Relaxed structures: MnFePtNi5

Biaxial strain was applied to MnFePtNi5 in the (100) plane. Positive strain is tensile. Indices refer to the conventional cell of the ordered crystal (P4/mmm). The atoms and the rest of the lattice relaxed, so that the only stress is the imposed one.

MnFePtNi5 (P4/mmm), -0.5% biaxial strain in the (100) plane, spin-polarized, relaxed in PBEsol (GPAW):
{"group": "Pmmm", "cell": {"a": 3.575, "b": 3.613, "c": 7.077}, "sites": [["Fe", "1a", 0, 0, 0], ["Mn", "1c", 0, 0, 0.5], ["Ni", "1h", 0.5, 0.5, 0.5], ["Ni", "2r", 0, 0.5, 0.2572], ["Ni", "2s", 0.5, 0, 0.2565], ["Pt", "1f", 0.5, 0.5, 0]]}

MnFePtNi5 (P4/mmm), -1% biaxial strain in the (100) plane, spin-polarized, relaxed in PBEsol (GPAW):
{"group": "Pmmm", "cell": {"a": 3.557, "b": 3.634, "c": 7.041}, "sites": [["Fe", "1a", 0, 0, 0], ["Mn", "1c", 0, 0, 0.5], ["Ni", "1h", 0.5, 0.5, 0.5], ["Ni", "2r", 0, 0.5, 0.2578], ["Ni", "2s", 0.5, 0, 0.2562], ["Pt", "1f", 0.5, 0.5, 0]]}

MnFePtNi5 (P4/mmm), -1.5% biaxial strain in the (100) plane, spin-polarized, relaxed in PBEsol (GPAW):
{"group": "Pmmm", "cell": {"a": 3.539, "b": 3.654, "c": 7.006}, "sites": [["Fe", "1a", 0, 0, 0], ["Mn", "1c", 0, 0, 0.5], ["Ni", "1h", 0.5, 0.5, 0.5], ["Ni", "2r", 0, 0.5, 0.2584], ["Ni", "2s", 0.5, 0, 0.256], ["Pt", "1f", 0.5, 0.5, 0]]}

MnFePtNi5 (P4/mmm), -1.5% biaxial strain in the (100) plane, other dimensions held, spin-polarized, relaxed in PBEsol (GPAW):
{"group": "Pmmm", "cell": {"a": 3.539, "b": 3.593, "c": 7.006}, "sites": [["Fe", "1a", 0, 0, 0], ["Mn", "1c", 0, 0, 0.5], ["Ni", "1h", 0.5, 0.5, 0.5], ["Ni", "2r", 0, 0.5, 0.258], ["Ni", "2s", 0.5, 0, 0.2569], ["Pt", "1f", 0.5, 0.5, 0]]}
